Relaxed structures: Zr3Pd4Sb4

In Zr3Pd4Sb4, every Sb atom was replaced by P or As. Each began in the structure of Zr3Pd4Sb4, and the atoms and the lattice relaxed within its symmetry.

Zr3Pd4Sb4 (I-42m), relaxed in PBEsol (VASP):
{"group": "I-42m", "cell": {"a": 6.296, "c": 12.426}, "sites": [["Pd", "8i", 0.2406, 0.2406, 0.8715], ["Sb", "4c", 0, 0.5, 0], ["Sb", "4e", 0, 0, 0.2608], ["Zr", "2a", 0, 0, 0], ["Zr", "4d", 0, 0.5, 0.25]]}

Zr3Pd4P4 (I-42m), unstable to distortion according to a learned potential, relaxed in PBEsol (VASP):
{"group": "I-42m", "cell": {"a": 5.697, "c": 11.451}, "sites": [["P", "4c", 0, 0.5, 0], ["P", "4e", 0, 0, 0.2322], ["Pd", "8i", 0.17, 0.17, 0.4052], ["Zr", "2a", 0, 0, 0], ["Zr", "4d", 0, 0.5, 0.25]]}

Zr3Pd4As4 (I-42m), relaxed in PBEsol (VASP):
{"group": "I-42m", "cell": {"a": 6.057, "c": 11.912}, "sites": [["As", "4c", 0, 0.5, 0], ["As", "4e", 0, 0, 0.2528], ["Pd", "8i", 0.2489, 0.2489, 0.3746], ["Zr", "2a", 0, 0, 0], ["Zr", "4d", 0, 0.5, 0.25]]}

Zr3Pd4As4 (I-42m), held on the lattice of Zr3Pd4Sb4, relaxed in r2SCAN (VASP):
{"group": "I-42m", "cell": {"a": 6.349, "c": 12.52}, "sites": [["As", "4c", 0, 0.5, 0], ["As", "4e", 0, 0, 0.2516], ["Pd", "8i", 0.2419, 0.2419, 0.87], ["Zr", "2a", 0, 0, 0], ["Zr", "4d", 0, 0.5, 0.25]]}

Zr3Pd4As4 (I-42m), held on the lattice of Zr3Pd4Sb4, relaxed in PBEsol (VASP):
{"group": "I-42m", "cell": {"a": 6.296, "c": 12.426}, "sites": [["As", "4c", 0, 0.5, 0], ["As", "4e", 0, 0, 0.2524], ["Pd", "8i", 0.2427, 0.2427, 0.8706], ["Zr", "2a", 0, 0, 0], ["Zr", "4d", 0, 0.5, 0.25]]}
